Relaxed structures: SrBi2O6

In SrBi2O6, every Sr atom was replaced by Ca or Ba. Each began in the structure of SrBi2O6, and the atoms and the lattice relaxed within its symmetry.

SrBi2O6 (P-31m), relaxed in WC (SIESTA):
{"group": "P-31m", "cell": {"a": 5.665, "c": 5.347}, "sites": [["Bi", "2d", "1/3", "2/3", 0.5], ["O", "6k", 0, 0.3704, 0.2744], ["Sr", "1a", 0, 0, 0]]}

CaBi2O6 (P-31m), relaxed in WC (SIESTA):
{"group": "P-31m", "cell": {"a": 5.636, "c": 4.956}, "sites": [["Bi", "2d", "1/3", "2/3", 0.5], ["Ca", "1a", 0, 0, 0], ["O", "6k", 0, 0.3592, 0.2618]]}

BaBi2O6 (P-31m), relaxed in WC (SIESTA):
{"group": "P-31m", "cell": {"a": 5.697, "c": 5.719}, "sites": [["Ba", "1a", 0, 0, 0], ["Bi", "2d", "1/3", "2/3", 0.5], ["O", "6k", 0, 0.3809, 0.285]]}

BaBi2O6 (P-31m), held on the lattice of SrBi2O6, relaxed in r2SCAN (our DFT code):
{"group": "P-31m", "cell": {"a": 5.571, "c": 5.366}, "sites": [["Ba", "1a", 0, 0, 0], ["Bi", "2d", "1/3", "2/3", 0.5], ["O", "6k", 0, 0.385, 0.2805]]}

BaBi2O6 (P-31m), held on the lattice of SrBi2O6, relaxed in PBEsol (VASP):
{"group": "P-31m", "cell": {"a": 5.581, "c": 5.345}, "sites": [["Ba", "1a", 0, 0, 0], ["Bi", "2d", "1/3", "2/3", 0.5], ["O", "6k", 0, 0.3829, 0.2777]]}

BaBi2O6 (P-31m), held on the lattice of SrBi2O6, relaxed in HSE06 (VASP):
{"group": "P-31m", "cell": {"a": 5.551, "c": 5.394}, "sites": [["Ba", "1a", 0, 0, 0], ["Bi", "2d", "1/3", "2/3", 0.5], ["O", "6k", 0, 0.3829, 0.285]]}

BaBi2O6 (P-31m), held on the lattice of SrBi2O6, relaxed in WC (SIESTA):
{"group": "P-31m", "cell": {"a": 5.665, "c": 5.347}, "sites": [["Ba", "1a", 0, 0, 0], ["Bi", "2d", "1/3", "2/3", 0.5], ["O", "6k", 0, 0.3856, 0.2713]]}
